Crystal record: SrZrO2S (P4/mmm)

This crystal was built from SrTiO2S (P4/mmm; itself made from SrTiO3 by substitution) by replacing Ti by Zr.

PBEsol: plane-wave DFT (VASP), gave the structure
SevenNet-l3i5: machine-learned potential, relaxed for itself

Computing times, on virtual CPUs of a shared server
Method | k-points | One run
PBEsol (VASP) | 10×10×8 | 2.4 min on 1 CPU
SevenNet-l3i5 | n/a | under 1 s on 1 CPU
One run is the wall time to compute the 5-atom cell from scratch, at fixed geometry with those k-points, plus any analysis of its bands, orbitals and charges, which differs between methods.

A machine-learned potential finds that this structure, once disturbed, distorts and gains at least 164 meV per atom. The formation energy's elemental references include the S8 molecule.

Property | Method and value
Band gap (eV) | PBEsol gives 1.87
Formation energy (eV/atom) | PBEsol gives −2.759
Volume per atom (Å³) | PBEsol gives 17.51, SevenNet-l3i5 gives 18.30
Bulk modulus (GPa) | SevenNet-l3i5 gives 103
Harmonic-mean electron mass (m_e) | PBEsol gives 0.412

In PBEsol the gap is indirect; the valence edge is mainly O p; the conduction edge is mainly Zr d.

At 0 K, SevenNet-l3i5 finds it unstable, with imaginary vibration at the zone centre (down to 164i cm⁻¹).

The crystal is tetragonal (P4/mmm). Its primitive cell in extended XYZ format, in Å:
5
Lattice="4.1353 0 0 0 4.1353 0 0 0 5.1187" pbc="T T T"
O 0 2.068 2.559
O 2.068 0 2.559
S 2.068 2.068 0
Zr 2.068 2.068 2.559
Sr 0 0 0

Sr has 4 S at 2.92 Å; Zr has 4 O at 2.07 and 2 S at 2.56 Å.